Crystal record: Mg4SSeTe2 (P3m1)

This crystal was derived from Zn4SSeTe2 (P3m1; itself made from ZnTe by substitution) by replacing Zn by Mg.

Method
PBEsol: plane-wave DFT (GPAW), gave the structure
HSE06: hybrid DFT (VASP), at the PBEsol geometry
MACE-MPA-0: machine-learned potential, relaxed for itself
mBJ: DFT with a model potential (VASP), at the PBEsol geometry

Computing times, on virtual CPUs of a shared server
Method | k-points | One run
PBEsol (GPAW) | 7×7×2 | 3.3 min on 2 CPUs
mBJ (VASP) | 7×7×2 | not given
HSE06 (VASP) | 4×4×1 | not given
MACE-MPA-0 | n/a | under 1 s on 1 CPU
One run is the wall time to compute the 8-atom cell from scratch, at fixed geometry with those k-points, plus any analysis of its bands, orbitals and charges, which differs between methods.

Spin-orbit coupling is left out of the properties listed below, though the crystal holds Te. The formation energy's elemental references include the S8 molecule.

Properties
Property | Method and value
Band gap (eV) | PBEsol gives 1.68, HSE06 gives 2.61, mBJ gives 2.90
Formation energy (eV/atom) | PBEsol gives −1.034, MACE-MPA-0 gives −1.085
Volume per atom (Å³) | PBEsol gives 28.52, MACE-MPA-0 gives 29.69
Bulk modulus (GPa) | MACE-MPA-0 gives 44
Harmonic-mean electron mass (m_e) | PBEsol gives 0.212, mBJ gives 0.313
Harmonic-mean hole mass (m_e) | PBEsol gives 0.50, mBJ gives 0.66

In PBEsol the gap is direct; the valence edge is mainly Te p; the conduction edge is mainly Mg s and S s. Local-orbital PBE in the program CP2K has no result, as it failed a test of convergence.

Stability
At 0 K, MACE-MPA-0 finds no imaginary vibration in a supercell of 32 atoms.

Structure
The crystal is trigonal (P3m1). Its primitive cell in extended XYZ format, in Å:
8
Lattice="4.3385 0 0 -2.1692 3.7572 0 0 0 13.9983" pbc="T T T"
S 0 0 6.33
Mg 2.169 1.252 0.022
Mg 0 0 3.895
Mg 2.169 1.252 6.878
Mg 0 0 10.152
Se 2.169 1.252 9.449
Te 2.169 1.252 2.815
Te 0 0 12.952